Relaxed structures: Cu2Al3

One point defect at a time was put into Cu2Al3: Al vacancy (6-fold site); Cu interstitial. The perfect cell has 45 atoms. Its lattice was held, and the atoms relaxed.

Cu2Al3 (P-3m1), relaxed in r2SCAN+D3(BJ):
{"group": "P-3m1", "cell": {"a": 4.076, "c": 4.96}, "sites": [["Al", "1a", 0, 0, 0], ["Al", "2d", "1/3", "2/3", 0.6498], ["Cu", "2d", "1/3", "2/3", 0.1594]]}

A neutral Al vacancy (6-fold site) in Cu2Al3 (P-3m1), 45-atom cell, relaxed in r2SCAN:
{"group": "R-3m", "cell": {"a": 12.305, "c": 14.973}, "sites": [["Al", "6c", 0, 0, 0.3348], ["Al", "18f", 0, 0.3308, 0], ["Al", "18h", 0.1091, 0.5546, 0.2166], ["Al", "18h", 0.1101, 0.2203, 0.2149], ["Al", "18h", 0.1105, 0.221, 0.8835], ["Cu", "18h", 0.1086, 0.2171, 0.05], ["Cu", "18h", 0.1095, 0.5548, 0.0522], ["Cu", "18h", 0.1109, 0.2218, 0.7187]]}

A neutral Al vacancy (6-fold site) in Cu2Al3 (P-3m1), 45-atom cell, relaxed in PBE:
{"group": "R-3m", "cell": {"a": 12.426, "c": 15.131}, "sites": [["Al", "6c", 0, 0, 0.3352], ["Al", "18f", 0, 0.3306, 0], ["Al", "18h", 0.1087, 0.5543, 0.2164], ["Al", "18h", 0.1101, 0.2201, 0.2146], ["Al", "18h", 0.1106, 0.2212, 0.8831], ["Cu", "18h", 0.108, 0.2159, 0.05], ["Cu", "18h", 0.1093, 0.5547, 0.0523], ["Cu", "18h", 0.1108, 0.2217, 0.7187]]}

A neutral Al vacancy (6-fold site) in Cu2Al3 (P-3m1), 45-atom cell, relaxed in r2SCAN+D3(BJ):
{"group": "R-3m", "cell": {"a": 12.229, "c": 14.88}, "sites": [["Al", "6c", 0, 0, 0.3349], ["Al", "18f", 0, 0.3306, 0], ["Al", "18h", 0.1089, 0.5544, 0.2165], ["Al", "18h", 0.1101, 0.2202, 0.2148], ["Al", "18h", 0.1105, 0.2209, 0.8833], ["Cu", "18h", 0.1081, 0.2163, 0.0499], ["Cu", "18h", 0.1095, 0.5547, 0.0521], ["Cu", "18h", 0.1109, 0.2218, 0.7185]]}

A neutral Cu interstitial in Cu2Al3 (P-3m1), 45-atom cell, relaxed in r2SCAN:
{"group": "R-3m", "cell": {"a": 12.305, "c": 14.973}, "sites": [["Al", "3a", 0, 0, 0], ["Al", "6c", 0, 0, 0.3283], ["Al", "18f", 0, 0.3342, 0], ["Al", "18h", 0.1051, 0.5526, 0.2182], ["Al", "18h", 0.1102, 0.5551, 0.8839], ["Al", "18h", 0.1109, 0.5554, 0.55], ["Cu", "3b", 0, 0, 0.5], ["Cu", "18h", 0.1103, 0.2206, 0.0528], ["Cu", "18h", 0.1105, 0.5553, 0.3876], ["Cu", "18h", 0.1106, 0.2212, 0.3877]]}

A neutral Cu interstitial in Cu2Al3 (P-3m1), 45-atom cell, relaxed in PBE:
{"group": "R-3m", "cell": {"a": 12.426, "c": 15.131}, "sites": [["Al", "3a", 0, 0, 0], ["Al", "6c", 0, 0, 0.3276], ["Al", "18f", 0, 0.3343, 0], ["Al", "18h", 0.1044, 0.5522, 0.2179], ["Al", "18h", 0.1103, 0.5552, 0.8835], ["Al", "18h", 0.1109, 0.5554, 0.5496], ["Cu", "3b", 0, 0, 0.5], ["Cu", "18h", 0.1102, 0.2203, 0.0527], ["Cu", "18h", 0.1104, 0.5552, 0.3876], ["Cu", "18h", 0.1106, 0.2212, 0.3877]]}

A neutral Cu interstitial in Cu2Al3 (P-3m1), 45-atom cell, relaxed in r2SCAN+D3(BJ):
{"group": "R-3m", "cell": {"a": 12.229, "c": 14.88}, "sites": [["Al", "3a", 0, 0, 0], ["Al", "6c", 0, 0, 0.3279], ["Al", "18f", 0, 0.3342, 0], ["Al", "18h", 0.1049, 0.5524, 0.2181], ["Al", "18h", 0.1102, 0.5551, 0.8838], ["Al", "18h", 0.1108, 0.5554, 0.5499], ["Cu", "3b", 0, 0, 0.5], ["Cu", "18h", 0.1103, 0.2205, 0.0527], ["Cu", "18h", 0.1104, 0.5552, 0.3875], ["Cu", "18h", 0.1106, 0.2211, 0.3876]]}
